Crystal record: La2TiFeO6 (R-3)

La2TiFeO6 was built from La2ScFeO6 (R3; itself made from BiFeO3 by substitution) by replacing Sc by Ti.

The geometry is from PBEsol (VASP, 520 eV cutoff) under symmetry constraints. Values from the machine-learned potential MACE-MPA-0 follow a separate relaxation.

Computing times, on virtual CPUs of a shared server
Method | k-points | One run
PBEsol (VASP) | 7×7×7 | 3 min on 8 CPUs
MACE-MPA-0 | n/a | under 1 s on 1 CPU
One run is the wall time to compute the 10-atom cell from scratch, at fixed geometry with those k-points, plus any analysis of its bands, orbitals and charges, which differs between methods.

The density of states is a broadened average over interpolated bands, and can be 20% or more from the value at the Fermi level itself. PBEsol often misses the gap of magnetic compounds like this one. The spins were started parallel, and another order may lie lower.

Formation energy (eV/atom): PBEsol gives −2.993
Spin moment per atom (μB): PBEsol gives 0.40
Volume per atom (Å³): PBEsol gives 11.99, MACE-MPA-0 gives 12.81
Density of states at E_F (states/eV per atom): PBEsol gives 0.34

It has no band gap in PBEsol, and the states at the Fermi level are mainly Fe d.

At 0 K, MACE-MPA-0 finds a vibration that is very soft or unstable.

The crystal is trigonal (R-3). Its primitive cell in extended XYZ format, in Å:
10
Lattice="2.7996 1.6164 4.4163 -2.7996 1.6164 4.4163 0 -3.2327 4.4163" pbc="T T T"
O -2.386 -0.048 6.157
O 1.151 2.09 6.157
O 1.235 -2.042 6.157
O -1.151 1.143 8.383
O 1.565 0.426 8.383
O -0.414 -1.568 8.383
Ti 0 0 9.478
Fe 0 0 2.854
La 0 0 6.145
La 0 0 12.811